Computed properties of BaAg2AlS4 (I-42m)

This crystal was modelled from BaAg2InSe4 (I-42m) by replacing In by Al, then replacing Se by S.

Method
r2SCAN: meta-GGA DFT (our DFT code), gave the structure
HSE06: hybrid DFT (our DFT code), relaxed for itself
PBEsol: plane-wave DFT (our DFT code), relaxed for itself
PET-MAD-S 1.6: machine-learned potential, relaxed for itself

Computing times, on virtual CPUs of a shared AMD EPYC server
Method | k-points | One run
r2SCAN (our DFT code) | 7×7×7 | 69 s on 1 CPU
r2SCAN (VASP) | 7×7×7 | not given
PBEsol (our DFT code) | 7×7×7 | 35 s on 1 CPU
r2SCAN+SOC (our DFT code) | 7×7×7 | 85 s on 2 CPUs
rMS-RPBEl (VASP) | 7×7×7 | not given
HISS (our DFT code) | 6×6×6 | 62 s on 4 CPUs
HSE06 (our DFT code) | 6×6×6 | 65 s on 4 CPUs
PET-MAD-S 1.6 | n/a | under 1 s on 1 CPU
One run is the wall time to compute the 8-atom cell from scratch, at fixed geometry with those k-points, plus any analysis of its bands, orbitals and charges, which differs between methods.

The formation energy's elemental references include the S8 molecule. HSE06 tends to make a metal's bands too wide and its moments too large, so a GGA is often nearer to measurement. The density of states is a broadened average over interpolated bands, and can be 20% or more from the value at the Fermi level itself.

Properties
Property | r2SCAN | HSE06 | PBEsol | PET-MAD-S 1.6
Formation energy (eV/atom) | −1.133 | −1.035 | −0.969 | −1.144
Volume per atom (Å³) | 22.92 | 22.98 | 22.00 | 22.92
Bulk modulus (GPa) | n/a | n/a | n/a | 57
Density of states at E_F (states/eV per atom) | 0.39 | 0.33 | 0.37 | n/a
Highest phonon at Γ (cm⁻¹) | n/a | n/a | 427 | 433

It has no band gap in r2SCAN, and the states at the Fermi level are mainly S p and Ag d. It has none in HISS or HSE06 either.

Stability
At 0 K, PBEsol finds a vibration that is very soft or unstable.

Structure
The crystal is tetragonal (I-42m). Its primitive cell in POSCAR format:
BaAg2AlS4
1.0
-3.4017 3.4017 3.9615
3.4017 -3.4017 3.9615
3.4017 3.4017 -3.9615
S Ag Al Ba
4 2 1 1
Direct
0.5312 0.5312 0.3859
0.4688 0.8547 0
0.1453 0.1453 0.6141
0.8547 0.4688 0
0.75 0.25 0.5
0.25 0.75 0.5
0.5 0.5 0
0 0 0